In6GaSbAs6 (R3m)

This crystal was derived from In6GaPAs6 (R3m; itself made from InAs by substitution) by replacing P by Sb.

VASP relaxed the cell in r2SCAN, with PBE PAW potentials (Ga_d, As, In_d, Sb), a 520 eV cutoff, Gaussian smearing of 0.1 eV. A copy was also relaxed with PBEsol (VASP) and the machine-learned potential PET-OMat-S.

Computing times, on virtual CPUs of a shared Intel Xeon server
Method | k-points | One run
r2SCAN (VASP) | 9×9×9 | 6.1 min on 16 CPUs
PBEsol (VASP) | 9×9×9 | 3.1 min on 16 CPUs
revTPSS (VASP) | 9×9×9 | 22 min on 16 CPUs
PET-OMat-S | n/a | under 1 s on 1 CPU
One run is the wall time to compute the 14-atom cell from scratch, at fixed geometry with those k-points, plus any analysis of its bands, orbitals and charges, which differs between methods.

Property | Method and value
Formation energy (eV/atom) | r2SCAN gives −0.373, PBEsol gives −0.188, PET-OMat-S gives −0.224
Volume per atom (Å³) | r2SCAN gives 28.56, PBEsol gives 28.29, PET-OMat-S gives 29.71
Bulk modulus (GPa) | PET-OMat-S gives 48

It has no band gap in r2SCAN.

At 0 K, PET-OMat-S finds no imaginary vibration in a supercell of 56 atoms.

The crystal is trigonal (R3m). Its primitive cell in POSCAR format:
In6GaSbAs6
1.0
4.3231 0 0
-2.1615 -3.7439 0
0 2.4959 -24.7013
Sb Ga As In
1 1 6 6
Direct
0.8593 0.7186 0.5779
0.538 0.076 0.614
0.9997 0.9993 0.999
0.7139 0.4278 0.1417
0.4281 0.8563 0.2844
0.1424 0.2847 0.4271
0.5712 0.1423 0.7135
0.2854 0.5708 0.8562
0.6782 0.3564 0.0346
0.3924 0.7849 0.1773
0.1067 0.2133 0.32
0.821 0.642 0.463
0.2497 0.4994 0.7491
0.964 0.928 0.8919

Ga has 1 As at 2.46 and 3 Sb at 2.65 Å.